Crystal record: SrAlBr6 (Fm-3m)

This crystal was derived from CaAlF6 (Fm-3m) by replacing F by Br, then replacing Ca by Sr.

Method
r2SCAN: meta-GGA DFT (VASP), gave the structure
HSE06: hybrid DFT (VASP), at the r2SCAN geometry
PBEsol: plane-wave DFT (GPAW), relaxed for itself
MACE-MPA-0: machine-learned potential, relaxed for itself

Computing times, on virtual CPUs of a shared Intel Xeon server
Method | k-points | One run
r2SCAN (VASP) | 6×6×6 | not given
r2SCAN (GPAW) | 6×6×6 | 3.2 min on 4 CPUs
PBEsol (GPAW) | 6×6×6 | 1.7 min on 2 CPUs
rSCAN (VASP) | 6×6×6 | not given
r2SCAN-L (VASP) | 6×6×6 | not given
HSE06 (VASP) | 6×6×6 | not given
HSEsol (VASP) | 6×6×6 | not given
MACE-MPA-0 | n/a | under 1 s on 1 CPU
One run is the wall time to compute the 8-atom cell from scratch, at fixed geometry with those k-points, plus any analysis of its bands, orbitals and charges, which differs between methods. HSE06 (VASP) takes its exact exchange from every second k-point along each axis. HSEsol (VASP) takes its exact exchange from every second k-point along each axis.

A machine-learned potential finds that this structure, once disturbed, distorts and gains at least 66 meV per atom. The formation energy's elemental references include the Br2 molecule. HSE06 tends to make a metal's bands too wide and its moments too large, so a GGA is often nearer to measurement. The density of states is a broadened average over interpolated bands, and can be 20% or more from the value at the Fermi level itself.

Properties
Property | Method and value
Formation energy (eV/atom) | r2SCAN gives −1.431, PBEsol gives −1.298, MACE-MPA-0 gives −1.323
Volume per atom (Å³) | r2SCAN gives 41.40, PBEsol gives 40.47, MACE-MPA-0 gives 43.80
Bulk modulus (GPa) | MACE-MPA-0 gives 18
Density of states at E_F (states/eV per atom) | r2SCAN gives 1.14, HSE06 gives 1.01, PBEsol gives 1.09
Highest phonon at Γ (cm⁻¹) | MACE-MPA-0 gives 194

It has no band gap in r2SCAN, and the states at the Fermi level are mainly Br p. It has none in HSE06 or HSEsol either. Local-orbital AM05 in the program SIESTA disagrees on the highest TO phonon at Γ, giving 279 cm⁻¹.

Stability
At 0 K, local-orbital AM05 in the program SIESTA finds it unstable, with imaginary vibration at the zone centre (down to 30i cm⁻¹).

Structure
Cubic, Fm-3m (No. 225), with a = 10.982 Å
Br 24e (0, 0, 0.2746)
Al 4b (0, 0, 1/2)
Sr 4a (0, 0, 0)